Relaxed structures: La4In2O

Films of La4In2O with (100) faces were cut to different thicknesses. Each has the bulk's composition, and bare surfaces. Indices refer to the conventional cell of the ordered crystal (I4/mmm). The in-plane lattice was held at the bulk's, and all atoms relaxed.

The (100) surface of La4In2O (I4/mmm), 4.9 Å film, relaxed in r2SCAN:
14
Lattice="4.928 0 0 0 17.4611 0 0 0 15.445" pbc="T T F"
La 0 8.731 6.227
La 0 0 6.512
La 2.464 5.617 6.622
O 2.464 8.731 6.604
La 2.464 11.844 6.622
In 2.464 2.331 6.943
In 2.464 15.13 6.943
In 0 6.4 8.502
In 0 11.061 8.502
O 0 0 8.841
La 0 3.113 8.823
La 0 14.348 8.823
La 2.464 8.731 8.933
La 2.464 0 9.218

The (100) surface of La4In2O (I4/mmm), 4.9 Å film, relaxed in PBEsol:
14
Lattice="4.8903 0 0 0 16.8229 0 0 0 15.445" pbc="T T F"
La 0 0 6.049
In 2.445 2.329 6.539
In 2.445 14.494 6.539
La 0 8.411 6.761
La 2.445 5.708 6.874
O 2.445 8.411 6.902
La 2.445 11.115 6.874
O 0 0 8.543
La 0 2.703 8.571
La 0 14.12 8.571
La 2.445 0 8.684
In 0 6.083 8.906
In 0 10.74 8.906
La 2.445 8.411 9.396

The (100) surface of La4In2O (I4/mmm), 4.9 Å film, relaxed in r2SCAN+D3(BJ):
14
Lattice="4.9073 0 0 0 17.3383 0 0 0 15.445" pbc="T T F"
La 0 8.669 6.267
La 0 0 6.454
La 2.454 5.612 6.63
O 2.454 8.669 6.632
La 2.454 11.726 6.63
In 2.454 2.322 6.901
In 2.454 15.017 6.901
In 0 6.347 8.544
In 0 10.991 8.544
O 0 0 8.813
La 0 3.057 8.815
La 0 14.282 8.815
La 2.454 8.669 8.991
La 2.454 0 9.178

The (100) surface of La4In2O (I4/mmm), 7.3 Å film, relaxed in r2SCAN:
21
Lattice="4.928 0 0 0 17.4611 0 0 0 17.89" pbc="T T F"
La 0 8.731 6.202
La 0 0 6.409
O 2.464 8.731 6.518
In 2.464 2.37 6.698
In 2.464 15.091 6.698
La 2.464 5.656 6.879
La 2.464 11.805 6.879
O 0 0 8.945
La 2.464 0 8.945
La 0 2.929 8.945
In 0 6.461 8.945
La 2.464 8.731 8.945
In 0 11.001 8.945
La 0 14.533 8.945
La 2.464 5.656 11.011
La 2.464 11.805 11.011
In 2.464 2.37 11.192
In 2.464 15.091 11.192
O 2.464 8.731 11.372
La 0 0 11.481
La 0 8.731 11.688

The (100) surface of La4In2O (I4/mmm), 7.3 Å film, relaxed in PBEsol:
21
Lattice="4.8903 0 0 0 16.8229 0 0 0 17.89" pbc="T T F"
La 0 8.411 6.204
La 0 0 6.503
O 2.445 8.411 6.464
In 2.445 2.338 6.732
In 2.445 14.485 6.732
La 2.445 5.658 6.86
La 2.445 11.165 6.86
O 0 0 8.945
La 2.445 0 8.945
La 0 2.887 8.945
In 0 6.254 8.945
La 2.445 8.411 8.945
In 0 10.569 8.945
La 0 13.936 8.945
La 2.445 5.658 11.03
La 2.445 11.165 11.03
In 2.445 2.338 11.158
In 2.445 14.485 11.158
La 0 0 11.387
O 2.445 8.411 11.426
La 0 8.411 11.686

The (100) surface of La4In2O (I4/mmm), 7.3 Å film, relaxed in r2SCAN+D3(BJ):
21
Lattice="4.9073 0 0 0 17.3383 0 0 0 17.89" pbc="T T F"
La 0 8.669 6.173
La 0 0 6.385
O 2.454 8.669 6.505
In 2.454 2.357 6.688
In 2.454 14.981 6.688
La 2.454 5.646 6.85
La 2.454 11.693 6.85
O 0 0 8.945
La 2.454 0 8.945
La 0 2.901 8.945
In 0 6.408 8.945
La 2.454 8.669 8.945
In 0 10.93 8.945
La 0 14.437 8.945
La 2.454 5.646 11.04
La 2.454 11.693 11.04
In 2.454 2.357 11.202
In 2.454 14.981 11.202
O 2.454 8.669 11.385
La 0 0 11.505
La 0 8.669 11.717

The (100) surface of La4In2O (I4/mmm), 9.8 Å film, relaxed in r2SCAN:
28
Lattice="4.928 0 0 0 17.4611 0 0 0 20.335" pbc="T T F"
La 0 8.731 6.172
La 0 0 6.472
O 2.464 8.731 6.454
La 2.464 5.682 6.753
La 2.464 11.779 6.753
In 2.464 2.41 6.862
In 2.464 15.051 6.862
In 0 6.399 8.775
In 0 11.062 8.775
O 0 0 8.914
La 2.464 8.731 8.907
La 2.464 0 8.971
La 0 3 9.057
La 0 14.461 9.057
La 2.464 5.73 11.278
La 2.464 11.731 11.278
La 0 0 11.428
La 0 8.731 11.364
O 2.464 8.731 11.421
In 2.464 2.332 11.56
In 2.464 15.13 11.56
In 0 6.321 13.473
In 0 11.14 13.473
La 0 3.049 13.582
La 0 14.412 13.582
O 0 0 13.881
La 2.464 8.731 13.863
La 2.464 0 14.164

The (100) surface of La4In2O (I4/mmm), 9.8 Å film, relaxed in PBEsol:
28
Lattice="4.8903 0 0 0 16.8229 0 0 0 20.335" pbc="T T F"
La 0 0 6.257
La 0 8.411 6.532
In 2.445 2.429 6.621
In 2.445 14.394 6.621
O 2.445 8.411 6.681
La 2.445 5.778 6.993
La 2.445 11.045 6.993
O 0 0 8.606
La 2.445 0 8.655
La 0 2.874 8.872
La 0 13.949 8.872
In 0 6.174 9.093
In 0 10.649 9.093
La 2.445 8.411 9.244
La 0 0 11.091
In 2.445 2.238 11.242
In 2.445 14.585 11.242
La 2.445 5.537 11.463
La 2.445 11.286 11.463
La 0 8.411 11.68
O 2.445 8.411 11.729
La 0 2.634 13.342
La 0 14.189 13.342
O 0 0 13.654
In 0 5.982 13.714
In 0 10.841 13.714
La 2.445 0 13.803
La 2.445 8.411 14.078

The (100) surface of La4In2O (I4/mmm), 9.8 Å film, relaxed in r2SCAN+D3(BJ):
28
Lattice="4.9073 0 0 0 17.3383 0 0 0 20.335" pbc="T T F"
La 0 8.669 6.169
La 0 0 6.461
O 2.454 8.669 6.453
La 2.454 5.655 6.747
La 2.454 11.684 6.747
In 2.454 2.394 6.855
In 2.454 14.944 6.855
In 0 6.35 8.781
In 0 10.989 8.781
O 0 0 8.909
La 2.454 8.669 8.915
La 2.454 0 8.971
La 0 2.978 9.06
La 0 14.36 9.06
La 2.454 5.691 11.275
La 2.454 11.648 11.275
La 0 0 11.42
La 0 8.669 11.364
O 2.454 8.669 11.426
In 2.454 2.319 11.554
In 2.454 15.019 11.554
In 0 6.275 13.48
In 0 11.064 13.48
La 0 3.015 13.588
La 0 14.324 13.588
O 0 0 13.882
La 2.454 8.669 13.874
La 2.454 0 14.166

The (100) surface of La4In2O (I4/mmm), 12.2 Å film, relaxed in r2SCAN:
35
Lattice="4.928 0 0 0 17.4611 0 0 0 22.78" pbc="T T F"
La 0 8.731 6.216
La 0 0 6.398
O 2.464 8.731 6.476
In 2.464 2.417 6.742
In 2.464 15.045 6.742
La 2.464 5.697 6.825
La 2.464 11.764 6.825
O 0 0 8.844
La 2.464 0 8.878
In 0 6.379 8.919
La 2.464 8.731 8.927
In 0 11.082 8.919
La 0 2.973 8.98
La 0 14.488 8.98
La 0 0 11.39
In 2.464 2.385 11.39
La 2.464 5.672 11.39
La 0 8.731 11.39
O 2.464 8.731 11.39
La 2.464 11.79 11.39
In 2.464 15.076 11.39
La 0 2.973 13.8
La 0 14.488 13.8
O 0 0 13.936
La 2.464 0 13.902
In 0 6.379 13.862
La 2.464 8.731 13.853
In 0 11.082 13.862
In 2.464 2.417 16.038
La 2.464 5.697 15.955
La 2.464 11.764 15.955
In 2.464 15.045 16.038
O 2.464 8.731 16.304
La 0 0 16.382
La 0 8.731 16.564

The (100) surface of La4In2O (I4/mmm), 12.2 Å film, relaxed in PBEsol:
35
Lattice="4.8903 0 0 0 16.8229 0 0 0 22.78" pbc="T T F"
La 0 8.411 6.342
La 0 0 6.472
O 2.445 8.411 6.47
In 2.445 2.389 6.767
In 2.445 14.434 6.767
La 2.445 5.669 6.854
La 2.445 11.154 6.854
O 0 0 8.854
La 2.445 0 8.892
La 0 2.836 9.018
In 0 6.145 8.952
La 2.445 8.411 8.974
In 0 10.678 8.952
La 0 13.987 9.018
La 0 0 11.39
In 2.445 2.287 11.39
La 2.445 5.501 11.39
La 0 8.411 11.39
O 2.445 8.411 11.39
La 2.445 11.322 11.39
In 2.445 14.536 11.39
La 0 2.836 13.762
In 0 6.145 13.828
La 2.445 8.411 13.806
In 0 10.678 13.828
La 0 13.987 13.762
O 0 0 13.926
La 2.445 0 13.888
La 2.445 5.669 15.926
La 2.445 11.154 15.926
In 2.445 2.389 16.013
In 2.445 14.434 16.013
La 0 0 16.308
O 2.445 8.411 16.31
La 0 8.411 16.438

The (100) surface of La4In2O (I4/mmm), 12.2 Å film, relaxed in r2SCAN+D3(BJ):
35
Lattice="4.9073 0 0 0 17.3383 0 0 0 22.78" pbc="T T F"
La 0 8.669 6.215
La 0 0 6.394
O 2.454 8.669 6.473
In 2.454 2.401 6.744
In 2.454 14.938 6.744
La 2.454 5.666 6.824
La 2.454 11.672 6.824
O 0 0 8.847
La 2.454 0 8.886
In 0 6.331 8.925
La 2.454 8.669 8.933
In 0 11.007 8.925
La 0 2.953 8.991
La 0 14.385 8.991
La 0 0 11.39
In 2.454 2.37 11.39
La 2.454 5.635 11.39
La 0 8.669 11.39
O 2.454 8.669 11.39
La 2.454 11.703 11.39
In 2.454 14.968 11.39
La 0 2.953 13.789
La 2.454 8.669 13.847
La 0 14.385 13.789
O 0 0 13.933
La 2.454 0 13.894
In 0 6.331 13.855
In 0 11.007 13.855
In 2.454 2.401 16.036
La 2.454 5.666 15.956
La 2.454 11.672 15.956
In 2.454 14.938 16.036
O 2.454 8.669 16.307
La 0 0 16.386
La 0 8.669 16.565
